AlGaSSe2 (R3m)

This crystal was modelled from InGaSSe2 (Cm; itself made from In2Se3 by substitution) by replacing In by Al.

How was it computed?
HSE06+D3: hybrid DFT (VASP), gave the structure
r2SCAN+D3(BJ): meta-GGA DFT (our DFT code), relaxed for itself
PET-OMat-S+D3(BJ): machine-learned potential, relaxed for itself

Computing times, on virtual CPUs of a shared AMD EPYC server
Method | k-points | One run
HSE06+D3 (VASP) | 3×3×3 | not given
r2SCAN+D3(BJ) (our DFT code) | 7×7×7 | 47 s on 1 CPU
OFR2 (VASP) | 7×7×7 | not given
PET-OMat-S+D3(BJ) | n/a | under 1 s on 1 CPU
One run is the wall time to compute the 5-atom cell from scratch, at fixed geometry with those k-points, plus any analysis of its bands, orbitals and charges, which differs between methods. Semilocal runs correct the energies, forces and stresses of HSE06+D3 (VASP) for a coarse k-mesh, and a single run's time leaves them out.

The formation energy's elemental references include the S8 molecule. HSE06+D3 (VASP): In tests on layered crystals, this functional mostly had a layer's own lattice within 1%, but put the layers 2 to 3% too far apart. The HSE06+D3 k-mesh is coarse, which can put its gap about 0.1 eV off.

Where are the atoms?
data_AlGaSSe2
_symmetry_space_group_name_H-M 'R3m'
_symmetry_Int_Tables_number 160
_cell_length_a 3.696
_cell_length_b 3.696
_cell_length_c 27.919
_cell_angle_alpha 90
_cell_angle_beta 90
_cell_angle_gamma 120
loop_
_atom_site_label
_atom_site_fract_x
_atom_site_fract_y
_atom_site_fract_z
S1 0 0 0.2775
Ga1 0 0 0.198
Se1 0 0 0.8241
Se2 0 0 0.0391
Al1 0 0 0.6612

Al has 3 S at 2.56 and 3 Se at 2.47 Å; Ga has 1 S at 2.22 and 3 Se at 2.42 Å.

What does the calculation predict?
Property | HSE06+D3 | r2SCAN+D3(BJ) | PET-OMat-S+D3(BJ)
Band gap (eV) | 2.61 | 2.01 | n/a
Formation energy (eV/atom) | n/a | −0.932 | −0.797
Volume per atom (Å³) | 22.02 | 21.82 | 21.67
Bulk modulus (GPa) | n/a | n/a | 42
Harmonic-mean electron mass (m_e) | n/a | 0.360 | n/a

In HSE06+D3 the valence edge is mainly Se p. rVV10 in our DFT code disagrees on the harmonic-mean electron mass, giving 0.139 m_e.

What is known of its stability?
At 0 K, HSE06+D3 finds no imaginary vibration at the zone centre.